Monoclinic Au2InGaO4 from first principles

Au2InGaO4 was modelled from Cu2InAlO4 (C2/m; itself made from CuInO2 by substitution) by replacing Al by Ga, then replacing Cu by Au.

How was it computed?
The geometry is from r2SCAN (our DFT code, 500 eV cutoff) under symmetry constraints. Single-point runs followed with the hybrid HSEsol (our DFT code). Values from PBEsol (our DFT code) and the machine-learned potential MACE-MPA-0 follow a separate relaxation.

Computing times, on virtual CPUs of a shared Intel Xeon (Granite Rapids) server
Method | k-points | One run
r2SCAN (our DFT code) | 12×7×12 | 4.1 min on 2 CPUs
r2SCAN (VASP) | 12×7×12 | not given
PBEsol (our DFT code) | 12×7×12 | 6.5 min on 1 CPU
r2SCAN+D3(BJ)-ATM (our DFT code) | 12×7×12 | 1.9 min on 2 CPUs
HSEsol (our DFT code) | 7×4×7 | 2 min on 6 CPUs
MACE-MPA-0 | n/a | under 1 s on 1 CPU
One run is the wall time to compute the 8-atom cell from scratch, at fixed geometry with those k-points, plus any analysis of its bands, orbitals and charges, which differs between methods.

The density of states is a broadened average over interpolated bands, and can be 20% or more from the value at the Fermi level itself.

Where are the atoms?
The crystal is monoclinic, C2/m (No. 12), with a = 12.444 Å, b = 3.151 Å, c = 5.495 Å, β = 97.8°. Its sites are O 4i (0.0813, 0, 0.174), 4i (0.4168, 0, 0.284); Ga 2b (0, 1/2, 0); Au 4i (0.2486, 0, 0.238); In 2c (0, 0, 1/2).

What does the calculation predict?
Property | Method and value
Band gap (eV) | r2SCAN gives 0.18, HSEsol gives 0.89, PBEsol gives 0.00
Formation energy (eV/atom) | r2SCAN gives −1.224, PBEsol gives −1.087, MACE-MPA-0 gives −1.172
Volume per atom (Å³) | r2SCAN gives 13.34, PBEsol gives 13.25, MACE-MPA-0 gives 14.05
Bulk modulus (GPa) | MACE-MPA-0 gives 112
Density of states at E_F (states/eV per atom) | PBEsol gives 0.14

What is known of its stability?
At 0 K, MACE-MPA-0 finds no imaginary vibration in a supercell of 16 atoms.